Relaxed structures: La8Ge5Sn

In La8Ge5Sn, one Ge atom in 10 (site 1 of 2) was replaced by Si or As. All runs used one cell of 28 atoms, in which the atoms and the lattice relaxed.

La8Ge5Sn (I-4), relaxed in r2SCAN+SOC:
{"group": "I-4", "cell": {"a": 9.477, "c": 9.463}, "sites": [["Ge", "2d", 0, 0.5, 0.75], ["Ge", "8g", 0.1253, 0.7494, 0.3742], ["La", "8g", 0.065, 0.8134, 0.6881], ["La", "8g", 0.0677, 0.6757, 0.0616], ["Sn", "2a", 0, 0, 0]]}

La8Ge5Sn (I-4), relaxed in HSE06:
{"group": "I-4", "cell": {"a": 9.482, "c": 9.458}, "sites": [["Ge", "2d", 0, 0.5, 0.75], ["Ge", "8g", 0.1256, 0.7494, 0.3744], ["La", "8g", 0.0637, 0.8125, 0.6875], ["La", "8g", 0.0669, 0.677, 0.0626], ["Sn", "2a", 0, 0, 0]]}

Si substituting for Ge (site 1 of 2) in La8Ge5Sn (I-4), 1 in 10, relaxed in r2SCAN:
{"group": "P-4", "cell": {"a": 9.474, "c": 9.458}, "sites": [["Ge", "1a", 0, 0, 0], ["Ge", "4h", 0.1256, 0.2493, 0.6241], ["Ge", "4h", 0.2506, 0.6252, 0.8758], ["La", "4h", 0.0652, 0.3134, 0.9381], ["La", "4h", 0.0682, 0.1756, 0.3114], ["La", "4h", 0.1873, 0.5648, 0.5615], ["La", "4h", 0.3246, 0.5678, 0.189], ["Si", "1d", 0.5, 0.5, 0.5], ["Sn", "2g", 0, 0.5, 0.2499]]}

Si substituting for Ge (site 1 of 2) in La8Ge5Sn (I-4), 1 in 10, relaxed in PBEsol:
{"group": "P-4", "cell": {"a": 9.288, "c": 9.292}, "sites": [["Ge", "1a", 0, 0, 0], ["Ge", "4h", 0.1265, 0.2502, 0.6231], ["Ge", "4h", 0.2497, 0.6262, 0.877], ["La", "4h", 0.0706, 0.3165, 0.9402], ["La", "4h", 0.0707, 0.1713, 0.3079], ["La", "4h", 0.1846, 0.5702, 0.5594], ["La", "4h", 0.329, 0.5703, 0.1929], ["Si", "1d", 0.5, 0.5, 0.5], ["Sn", "2g", 0, 0.5, 0.2501]]}

Si substituting for Ge (site 1 of 2) in La8Ge5Sn (I-4), 1 in 10, relaxed in r2SCAN+SOC:
{"group": "P-4", "cell": {"a": 9.475, "c": 9.456}, "sites": [["Ge", "1a", 0, 0, 0], ["Ge", "4h", 0.1256, 0.2494, 0.6242], ["Ge", "4h", 0.2505, 0.6253, 0.8757], ["La", "4h", 0.065, 0.3135, 0.9381], ["La", "4h", 0.0679, 0.1756, 0.3115], ["La", "4h", 0.1873, 0.5647, 0.5616], ["La", "4h", 0.3246, 0.5677, 0.1889], ["Si", "1d", 0.5, 0.5, 0.5], ["Sn", "2g", 0, 0.5, 0.25]]}

Si substituting for Ge (site 1 of 2) in La8Ge5Sn (I-4), 1 in 10, relaxed in HSE06:
{"group": "P-4", "cell": {"a": 9.478, "c": 9.45}, "sites": [["Ge", "1a", 0, 0, 0], ["Ge", "4h", 0.1259, 0.2492, 0.6243], ["Ge", "4h", 0.2507, 0.6254, 0.8756], ["La", "4h", 0.0639, 0.3126, 0.9375], ["La", "4h", 0.0673, 0.177, 0.3124], ["La", "4h", 0.1885, 0.5633, 0.5621], ["La", "4h", 0.3233, 0.5669, 0.1882], ["Si", "1d", 0.5, 0.5, 0.5], ["Sn", "2g", 0, 0.5, 0.25]]}

As substituting for Ge (site 1 of 2) in La8Ge5Sn (I-4), 1 in 10, relaxed in r2SCAN:
{"group": "P-4", "cell": {"a": 9.467, "c": 9.444}, "sites": [["As", "1d", 0.5, 0.5, 0.5], ["Ge", "1a", 0, 0, 0], ["Ge", "4h", 0.1257, 0.2521, 0.6233], ["Ge", "4h", 0.2511, 0.6253, 0.8746], ["La", "4h", 0.0648, 0.3141, 0.938], ["La", "4h", 0.0664, 0.1747, 0.3112], ["La", "4h", 0.1867, 0.5674, 0.5618], ["La", "4h", 0.3247, 0.5678, 0.1866], ["Sn", "2g", 0, 0.5, 0.2505]]}

As substituting for Ge (site 1 of 2) in La8Ge5Sn (I-4), 1 in 10, relaxed in PBEsol:
{"group": "P-4", "cell": {"a": 9.283, "c": 9.284}, "sites": [["As", "1d", 0.5, 0.5, 0.5], ["Ge", "1a", 0, 0, 0], ["Ge", "4h", 0.1265, 0.2525, 0.6227], ["Ge", "4h", 0.2504, 0.6266, 0.876], ["La", "4h", 0.0691, 0.1707, 0.308], ["La", "4h", 0.0699, 0.3169, 0.9404], ["La", "4h", 0.1851, 0.5721, 0.5599], ["La", "4h", 0.3286, 0.57, 0.1907], ["Sn", "2g", 0, 0.5, 0.251]]}

As substituting for Ge (site 1 of 2) in La8Ge5Sn (I-4), 1 in 10, relaxed in r2SCAN+SOC:
{"group": "P-4", "cell": {"a": 9.464, "c": 9.441}, "sites": [["As", "1d", 0.5, 0.5, 0.5], ["Ge", "1a", 0, 0, 0], ["Ge", "4h", 0.1258, 0.2521, 0.6233], ["Ge", "4h", 0.2512, 0.6254, 0.8746], ["La", "4h", 0.0649, 0.3141, 0.938], ["La", "4h", 0.0664, 0.1747, 0.3111], ["La", "4h", 0.1867, 0.5675, 0.5616], ["La", "4h", 0.3246, 0.5679, 0.1866], ["Sn", "2g", 0, 0.5, 0.2504]]}

As substituting for Ge (site 1 of 2) in La8Ge5Sn (I-4), 1 in 10, relaxed in HSE06:
{"group": "P-4", "cell": {"a": 9.468, "c": 9.43}, "sites": [["As", "1d", 0.5, 0.5, 0.5], ["Ge", "1a", 0, 0, 0], ["Ge", "4h", 0.126, 0.2517, 0.6235], ["Ge", "4h", 0.251, 0.6254, 0.8744], ["La", "4h", 0.0637, 0.3134, 0.9375], ["La", "4h", 0.0657, 0.1759, 0.3119], ["La", "4h", 0.1876, 0.5658, 0.5622], ["La", "4h", 0.3239, 0.5669, 0.1859], ["Sn", "2g", 0, 0.5, 0.2505]]}
